Relaxed structures: Fe2Co3Ni3

Superlattices of Fe2Co3Ni3 and Ru2Co3Ni3 were built with (001) interfaces. Each has n planes of Fe and then n of Ru, and n was varied. Each stands free: its atoms and lattice relaxed, so the two kinds of layer share one in-plane lattice. The two pure crystals are given unstrained, in the same structure.

Ru2Co3Ni3 (P-4m2), spin-polarized, relaxed in PBE (VASP):
{"group": "P-4m2", "cell": {"a": 3.633, "c": 7.14}, "sites": [["Co", "1c", 0.5, 0.5, 0.5], ["Co", "2g", 0, 0.5, 0.7494], ["Ni", "1b", 0.5, 0.5, 0], ["Ni", "2g", 0, 0.5, 0.2488], ["Ru", "1a", 0, 0, 0], ["Ru", "1d", 0, 0, 0.5]]}
